Sn3InO (Cmcm)

This crystal was built from Ti3InO (Cmcm) by replacing Ti by Sn.

Method
The geometry is from r2SCAN (VASP, 520 eV cutoff) under symmetry constraints. Values from PBEsol (VASP) and the machine-learned potential MACE-MPA-0 follow a separate relaxation.

Computing times, on virtual CPUs of a shared Intel Xeon server
Method | k-points | One run
r2SCAN (VASP) | 11×11×4 | not given
r2SCAN (GPAW) | 11×11×4 | 45 min on 8 CPUs
PBEsol (VASP) | 11×11×4 | not given
MACE-MPA-0 | n/a | under 1 s on 1 CPU
One run is the wall time to compute the 10-atom cell from scratch, at fixed geometry with those k-points, plus any analysis of its bands, orbitals and charges, which differs between methods.

A machine-learned potential finds that this structure, once disturbed, distorts and gains at least 87 meV per atom. The density of states is a broadened average over interpolated bands, and can be 20% or more from the value at the Fermi level itself.

Properties
Property | r2SCAN | PBEsol | MACE-MPA-0
Formation energy (eV/atom) | −0.173 | −0.318 | −0.325
Volume per atom (Å³) | 22.59 | 21.97 | 23.67
Density of states at E_F (states/eV per atom) | 0.37 | 0.40 | n/a

It has no band gap in r2SCAN.

Stability
At 0 K, MACE-MPA-0 finds it unstable, with imaginary vibration at the zone centre (down to 198i cm⁻¹).

Structure
The crystal is orthorhombic, Cmcm (No. 63), with a = 3.241 Å, b = 13.797 Å, c = 10.105 Å. Its sites are O 4a (0, 0, 0); Sn 4c (0, 0.0093, 3/4), 8f (0, 0.6314, 0.0451); In 4c (0, 0.2846, 1/4).